Zr3P4 (I-43d)

This crystal was built from Zr3N4 (I-43d) by replacing N by P.

How was it computed?
Structure relaxed by r2SCAN in the program VASP. Also run on that structure: mTASK (VASP). Relaxed separately: PBEsol (Quantum ESPRESSO) and the machine-learned potential SevenNet-l3i5.

Computing times, on virtual CPUs of a shared Intel Xeon server
Method | k-points | One run
r2SCAN (VASP) | 7×7×7 | not given
r2SCAN (GPAW) | 7×7×7 | 42 min on 8 CPUs
PBEsol (Quantum ESPRESSO) | 7×7×7 | not given
mTASK (VASP) | 7×7×7 | not given
SCAN (VASP) | 7×7×7 | not given
HSE06 (VASP) | 4×4×4 | not given
SevenNet-l3i5 | n/a | under 1 s on 1 CPU
One run is the wall time to compute the 14-atom cell from scratch, at fixed geometry with those k-points, plus any analysis of its bands, orbitals and charges, which differs between methods.

The formation energy's elemental references include orthorhombic P. mTASK is a more strongly nonlocal form of the meta-GGA TASK, made for the gaps of low-dimensional materials. The density of states is a broadened average over interpolated bands, and can be 20% or more from the value at the Fermi level itself.

Where are the atoms?
data_Zr3P4
_symmetry_space_group_name_H-M 'I-43d'
_symmetry_Int_Tables_number 220
_cell_length_a 7.891
_cell_length_b 7.891
_cell_length_c 7.891
_cell_angle_alpha 90
_cell_angle_beta 90
_cell_angle_gamma 90
loop_
_atom_site_label
_atom_site_fract_x
_atom_site_fract_y
_atom_site_fract_z
P1 0.1703 0.1703 0.1703
Zr1 0 0.25 0.875

What is known of its stability?
At 0 K, SevenNet-l3i5 finds no imaginary vibration at the zone centre.

What does the calculation predict?
Property | Method and value
Formation energy (eV/atom) | r2SCAN gives −1.228, PBEsol gives −1.213, SevenNet-l3i5 gives −1.058
Volume per atom (Å³) | r2SCAN gives 17.55, PBEsol gives 16.92, SevenNet-l3i5 gives 17.60
Bulk modulus (GPa) | SevenNet-l3i5 gives 150
Density of states within 0.4 eV of E_F (states/eV per atom) | r2SCAN gives 0.19, PBEsol gives 0.24, mTASK gives 0.15

It has no band gap in r2SCAN, and the states at the Fermi level are mainly Zr d and P p.